Relaxed structures: Zr4NbCN4

One point defect at a time was put into Zr4NbCN4: N vacancy (site 1 of 4); N vacancy (site 2 of 4); Zr vacancy (site 4 of 4). The perfect cell has 30 atoms. Its lattice was held, and the atoms relaxed.

Zr4NbCN4 (R3m), relaxed in r2SCAN+D3(BJ):
{"group": "R3m", "cell": {"a": 3.231, "c": 39.323}, "sites": [["C", "3a", 0, 0, 0.5989], ["N", "3a", 0, 0, 0.0014], ["N", "3a", 0, 0, 0.197], ["N", "3a", 0, 0, 0.4014], ["N", "3a", 0, 0, 0.8012], ["Nb", "3a", 0, 0, 0.4989], ["Zr", "3a", 0, 0, 0.102], ["Zr", "3a", 0, 0, 0.2995], ["Zr", "3a", 0, 0, 0.7011], ["Zr", "3a", 0, 0, 0.8984]]}

A neutral N vacancy (site 1 of 4) in Zr4NbCN4 (R3m), 30-atom cell, relaxed in r2SCAN:
29
Lattice="4.8626 -2.8074 0 4.8626 2.8074 0 -1.6209 0.9358 13.1567" pbc="T T T"
Zr 3.316 -1.828 1.345
Zr 1.62 0.85 1.346
Zr 4.787 0.979 1.347
C 1.62 -0.934 2.672
C 4.861 -0.936 2.672
C 3.242 1.871 2.672
Zr 0.001 0 4.027
Zr 3.242 -0.001 4.027
Zr 6.483 0.001 3.956
N 1.619 0.947 5.371
N 4.872 0.93 5.389
N 8.094 0.932 5.368
Nb 1.637 -0.938 6.624
Nb 4.867 -0.948 6.624
Nb 3.219 1.887 6.622
N 3.255 0.01 7.846
N 4.864 2.791 7.845
N 6.468 0.007 7.861
Zr 3.247 -1.868 9.121
Zr 1.62 0.93 9.12
Zr 4.858 0.938 9.153
N 1.622 -0.936 10.458
N 4.864 -0.937 10.458
N 3.243 1.871 10.459
Zr 3.178 -0.038 11.789
Zr 6.551 -0.039 11.785
Zr 0.001 0.074 11.789
N 3.242 -1.871 13.115
N 1.621 0.936 13.115

A neutral N vacancy (site 1 of 4) in Zr4NbCN4 (R3m), 30-atom cell, relaxed in PBEsol (doubtful: it relaxed to a cell whose proportions differ from the given one's by over 8%):
29
Lattice="4.8246 -2.7855 0 4.8246 2.7855 0 -1.6082 0.9285 13.0623" pbc="T T T"
Zr 3.29 -1.814 1.336
Zr 1.607 0.843 1.336
Zr 4.75 0.971 1.337
C 1.607 -0.927 2.65
C 4.823 -0.929 2.65
C 3.217 1.857 2.649
Zr 6.432 0.001 3.939
Zr 0 0 4.005
Zr 3.216 0 4.005
N 1.606 0.939 5.335
N 8.03 0.925 5.335
N 4.834 0.923 5.351
Nb 1.619 -0.927 6.571
Nb 4.829 -0.939 6.571
Nb 3.2 1.867 6.569
N 3.228 0.007 7.781
N 6.42 0.007 7.793
N 4.825 2.772 7.781
Zr 3.221 -1.854 9.057
Zr 1.608 0.924 9.057
Zr 4.821 0.931 9.093
N 4.826 -0.926 10.39
N 3.22 1.855 10.391
N 6.432 1.855 10.39
Zr 3.147 -0.041 11.697
Zr 6.506 -0.042 11.695
Zr 0.001 0.081 11.697
N 3.217 -1.857 13.027
N 1.608 0.928 13.027

A neutral N vacancy (site 1 of 4) in Zr4NbCN4 (R3m), 30-atom cell, relaxed in r2SCAN+D3(BJ):
29
Lattice="4.8463 -2.798 0 4.8463 2.798 0 -1.6154 0.9327 13.1075" pbc="T T T"
Zr 3.302 -1.823 1.338
Zr 1.615 0.85 1.338
Zr 4.774 0.974 1.339
C 1.615 -0.931 2.662
C 4.844 -0.933 2.661
C 3.232 1.865 2.661
Zr 6.461 0.001 3.944
Zr 0 0 4.012
Zr 3.231 -0.001 4.012
N 8.067 0.929 5.347
N 1.614 0.944 5.351
N 4.856 0.927 5.369
Nb 1.632 -0.936 6.599
Nb 4.85 -0.945 6.599
Nb 3.209 1.882 6.597
N 3.243 0.01 7.816
N 6.447 0.007 7.831
N 4.848 2.782 7.815
Zr 3.236 -1.862 9.089
Zr 1.615 0.927 9.088
Zr 4.842 0.935 9.118
N 1.617 -0.933 10.42
N 4.848 -0.934 10.42
N 3.231 1.864 10.421
Zr 3.172 -0.036 11.746
Zr 6.525 -0.036 11.743
Zr 0.001 0.069 11.746
N 3.231 -1.865 13.066
N 1.615 0.932 13.066

A neutral N vacancy (site 2 of 4) in Zr4NbCN4 (R3m), 30-atom cell, relaxed in r2SCAN:
29
Lattice="4.8626 -2.8074 0 4.8626 2.8074 0 -1.6209 0.9358 13.1567" pbc="T T T"
Zr 3.245 -1.873 1.322
Zr 1.622 0.939 1.338
Zr 4.861 0.933 1.338
C 1.627 -0.939 2.679
C 4.856 -0.939 2.672
C 3.241 1.879 2.672
Zr -0.004 0.002 4.008
Zr 3.245 0.004 4.01
Zr 6.482 -0.005 4.01
N 3.251 -1.877 5.387
N 1.621 0.948 5.38
N 4.851 0.93 5.38
Nb 6.478 1.873 6.558
Nb 4.869 -0.93 6.65
Nb 3.239 1.866 6.65
N 0.028 -0.016 7.842
N 3.212 -0.02 7.84
N 6.486 0.035 7.841
Zr 3.299 -1.905 9.114
Zr 4.806 0.902 9.116
Zr 1.622 1.002 9.116
N 4.862 -0.937 10.464
N 3.243 1.872 10.464
Zr 6.482 -0.067 11.807
Zr -0.056 0.032 11.811
Zr 3.299 0.035 11.807
N 3.24 -1.87 13.111
N 1.621 0.932 13.115
N 4.866 0.937 13.115

A neutral N vacancy (site 2 of 4) in Zr4NbCN4 (R3m), 30-atom cell, relaxed in PBEsol (doubtful: it relaxed to a cell whose proportions differ from the given one's by over 8%):
29
Lattice="4.8246 -2.7855 0 4.8246 2.7855 0 -1.6082 0.9285 13.0623" pbc="T T T"
Zr 3.218 -1.858 1.304
Zr 1.61 0.93 1.327
Zr 4.824 0.926 1.327
C 1.614 -0.932 2.66
C 4.819 -0.931 2.654
C 3.215 1.863 2.654
Zr -0.004 0.002 3.982
Zr 3.219 0.002 3.984
Zr 6.432 -0.003 3.984
N 3.222 -1.86 5.349
N 1.609 0.936 5.343
N 4.819 0.924 5.343
Nb 1.603 -0.925 6.532
Nb 4.827 -0.926 6.585
Nb 3.216 1.852 6.585
N 0.023 -0.014 7.786
N 3.193 -0.015 7.782
N 6.434 0.028 7.782
Zr 3.279 -1.893 9.046
Zr 4.763 0.892 9.048
Zr 1.61 1 9.048
N 4.825 -0.929 10.388
N 3.217 1.857 10.388
Zr 6.431 -0.075 11.73
Zr -0.065 0.038 11.733
Zr 3.281 0.039 11.73
N 3.212 -1.854 13.017
N 1.609 0.924 13.021
N 4.829 0.93 13.021

A neutral N vacancy (site 2 of 4) in Zr4NbCN4 (R3m), 30-atom cell, relaxed in r2SCAN+D3(BJ):
29
Lattice="4.8463 -2.798 0 4.8463 2.798 0 -1.6154 0.9327 13.1075" pbc="T T T"
Zr 3.234 -1.867 1.317
Zr 1.617 0.936 1.33
Zr 4.844 0.93 1.33
C 1.622 -0.936 2.669
C 4.84 -0.935 2.661
C 3.23 1.873 2.661
Zr -0.004 0.002 3.995
Zr 3.234 0.004 3.996
Zr 6.46 -0.004 3.996
N 3.241 -1.87 5.368
N 1.616 0.946 5.36
N 4.834 0.926 5.36
Nb 6.456 1.865 6.533
Nb 4.853 -0.927 6.625
Nb 3.227 1.861 6.625
N 0.028 -0.016 7.813
N 3.202 -0.02 7.81
N 6.464 0.034 7.813
Zr 3.285 -1.897 9.083
Zr 4.793 0.9 9.084
Zr 1.617 0.994 9.084
N 4.846 -0.934 10.425
N 3.232 1.866 10.425
Zr 6.46 -0.062 11.761
Zr -0.052 0.03 11.765
Zr 3.283 0.032 11.761
N 3.229 -1.864 13.062
N 1.615 0.929 13.066
N 4.849 0.934 13.066

A neutral Zr vacancy (site 4 of 4) in Zr4NbCN4 (R3m), 30-atom cell, relaxed in r2SCAN:
29
Lattice="4.8626 -2.8074 0 4.8626 2.8074 0 -1.6209 0.9358 13.1567" pbc="T T T"
Zr 3.245 -1.871 1.375
Zr 1.622 0.933 1.375
C 4.864 -1.032 2.709
C 1.705 -0.89 2.709
C 3.161 1.918 2.709
Zr 3.275 0.018 3.975
Zr 6.453 0.018 3.976
Zr 4.864 2.77 3.975
N 4.868 0.933 5.277
N 3.242 -1.871 5.418
N 1.62 0.935 5.418
Nb 3.37 1.797 6.626
Nb 4.85 -0.787 6.651
Nb 6.348 1.808 6.651
N 3.166 -0.037 7.843
N 6.55 -0.038 7.826
N -0.006 0.084 7.843
Zr 1.623 0.945 9.123
Zr 4.86 0.937 9.137
Zr 8.098 0.929 9.123
N 1.63 -0.934 10.492
N 4.865 -0.945 10.492
N 3.228 1.879 10.477
Zr 3.252 0.042 11.844
Zr 4.831 2.777 11.844
Zr 6.526 -0.025 11.861
N 3.242 -1.776 13.003
N 1.539 0.888 13.003
N 4.948 0.887 13

A neutral Zr vacancy (site 4 of 4) in Zr4NbCN4 (R3m), 30-atom cell, relaxed in PBEsol (doubtful: it relaxed to a cell whose proportions differ from the given one's by over 8%):
29
Lattice="4.8246 -2.7855 0 4.8246 2.7855 0 -1.6082 0.9285 13.0623" pbc="T T T"
Zr 3.218 -1.857 1.349
Zr 1.609 0.927 1.349
C 4.825 -1.008 2.687
C 1.677 -0.89 2.687
C 3.149 1.896 2.688
Zr 3.249 0.018 3.946
Zr 6.401 0.018 3.947
Zr 4.825 2.748 3.946
N 4.827 0.927 5.263
N 3.216 -1.855 5.377
N 1.606 0.928 5.377
Nb 4.818 -0.822 6.59
Nb 3.309 1.804 6.576
Nb 6.337 1.81 6.591
N 3.162 -0.029 7.778
N 6.481 -0.028 7.77
N -0.003 0.062 7.778
Zr 1.611 0.934 9.062
Zr 4.821 0.93 9.075
Zr 8.038 0.924 9.062
N 1.615 -0.927 10.416
N 4.826 -0.935 10.416
N 3.207 1.862 10.395
Zr 3.224 0.044 11.763
Zr 6.474 -0.024 11.772
Zr 4.79 2.756 11.763
N 3.217 -1.773 12.927
N 1.535 0.886 12.927
N 4.901 0.885 12.927

A neutral Zr vacancy (site 4 of 4) in Zr4NbCN4 (R3m), 30-atom cell, relaxed in r2SCAN+D3(BJ):
29
Lattice="4.8463 -2.798 0 4.8463 2.798 0 -1.6154 0.9327 13.1075" pbc="T T T"
Zr 3.234 -1.865 1.365
Zr 1.616 0.93 1.365
C 4.848 -1.024 2.697
C 1.695 -0.889 2.697
C 3.155 1.909 2.697
Zr 3.263 0.018 3.958
Zr 6.431 0.017 3.959
Zr 4.847 2.761 3.958
N 4.852 0.929 5.257
N 3.231 -1.864 5.398
N 1.615 0.932 5.398
Nb 4.834 -0.788 6.625
Nb 3.355 1.793 6.6
Nb 6.33 1.804 6.625
N 3.156 -0.036 7.813
N 6.527 -0.038 7.797
N -0.006 0.083 7.813
Zr 1.618 0.942 9.09
Zr 4.844 0.934 9.102
Zr 8.07 0.926 9.09
N 3.218 1.873 10.438
N 1.624 -0.931 10.454
N 4.849 -0.941 10.454
Zr 3.241 0.043 11.801
Zr 6.505 -0.025 11.818
Zr 4.814 2.767 11.801
N 3.232 -1.774 12.96
N 1.536 0.886 12.96
N 4.929 0.885 12.958
